Tetragonal LiCuAg2ZrSe4 from first principles

LiCuAg2ZrSe4 was built from LiAg3ZrSe4 (P-43m) by replacing 33.3% of the Ag by Cu in an ordered pattern.

We optimised the atoms and lattice with plane-wave HSE06 in VASP, keeping the symmetry. We then ran LAK (VASP) on the result. For comparison we relaxed it with r2SCAN (VASP) and the machine-learned potential SevenNet-0.

Computing times, on virtual CPUs of a shared Intel Xeon server
Method | k-points | One run
HSE06 (VASP) | 3×3×3 | 8.5 min on 12 CPUs
r2SCAN (VASP) | 5×5×5 | 3.6 min on 4 CPUs
LAK (VASP) | 5×5×5 | 17 min on 1 CPU
TM (VASP) | 5×5×5 | 4.1 min on 4 CPUs
SCAN0 (VASP) | 3×3×3 | 8.2 min on 6 CPUs
SevenNet-0 | n/a | under 1 s on 1 CPU
One run is the wall time to compute the 9-atom cell from scratch, at fixed geometry with those k-points, plus any analysis of its bands, orbitals and charges, which differs between methods. Semilocal runs correct the energies, forces and stresses of HSE06 (VASP) for a coarse k-mesh, and a single run's time leaves them out.

The HSE06 k-mesh is coarse, which can put its gap about 0.05 eV off.

Tetragonal, P-42m (No. 111), with a = 6.186 Å, c = 5.893 Å
Li 1a (0, 0, 0)
Se 4n (0.268, 0.732, 0.239)
Zr 1b (1/2, 1/2, 1/2)
Cu 1d (1/2, 1/2, 0)
Ag 2f (0, 1/2, 1/2)

Li has 4 Se at 2.73 Å.

At 0 K, SevenNet-0 finds no imaginary vibration in a supercell of 72 atoms.

Band gap (eV): HSE06 gives 2.26, r2SCAN gives 1.65, LAK gives 1.91
Formation energy (eV/atom): HSE06 gives −0.872, r2SCAN gives −0.834, SevenNet-0 gives −0.704
Volume per atom (Å³): HSE06 gives 25.05, r2SCAN gives 24.56, SevenNet-0 gives 25.13
Bulk modulus (GPa): SevenNet-0 gives 35
Harmonic-mean electron mass (m_e): r2SCAN gives 0.304
Harmonic-mean hole mass (m_e): r2SCAN gives 0.81

In HSE06 the gap is indirect; the conduction edge is mainly Se s and Ag s. SCAN0 typically makes a semiconductor's gap 0.7 eV too wide. The hybrid SCAN0 in the program VASP disagrees on the band gap, giving 3.11 eV. LDA in the program GPAW disagrees on the band gap, giving 1.01 eV.